Monoclinic AlW7 from first principles

This crystal was modelled from TaW7 (P2/m; itself made from W by substitution) by replacing Ta by Al.

PBEsol: plane-wave DFT (VASP), gave the structure
PET-MAD-S 1.6: machine-learned potential, relaxed for itself

Computing times, on virtual CPUs of a shared server
Method | k-points | One run
PBEsol (VASP) | 15×5×8 | 2.6 min on 4 CPUs
r2SCAN (VASP) | 15×5×8 | 2.4 min on 12 CPUs
PET-MAD-S 1.6 | n/a | under 1 s on 1 CPU
One run is the wall time to compute the 8-atom cell from scratch, at fixed geometry with those k-points, plus any analysis of its bands, orbitals and charges, which differs between methods.

The density of states is a broadened average over interpolated bands, and can be 20% or more from the value at the Fermi level itself.

Formation energy (eV/atom): PBEsol gives 0.026, PET-MAD-S 1.6 gives 0.014
Volume per atom (Å³): PBEsol gives 15.57, PET-MAD-S 1.6 gives 15.77
Bulk modulus (GPa): PET-MAD-S 1.6 gives 226
Density of states at E_F (states/eV per atom): PBEsol gives 0.49

It has no band gap in PBEsol, and the states at the Fermi level are mainly W d.

At 0 K, PET-MAD-S 1.6 finds no imaginary vibration in a supercell of 64 atoms. In PBEsol it is unstable against its elements.

The crystal is monoclinic (P2/m). Its primitive cell in extended XYZ format, in Å:
8
Lattice="-0.4873 0 -2.6828 0 8.8791 0 5.2314 0 0.0181" pbc="T T T"
Al 0 4.44 0
W 0 0 0
W 3.806 2.222 -0.681
W 2.372 4.44 -1.332
W 0.938 6.657 -1.984
W 2.372 0 -1.332
W 0.938 2.222 -1.984
W 3.806 6.657 -0.681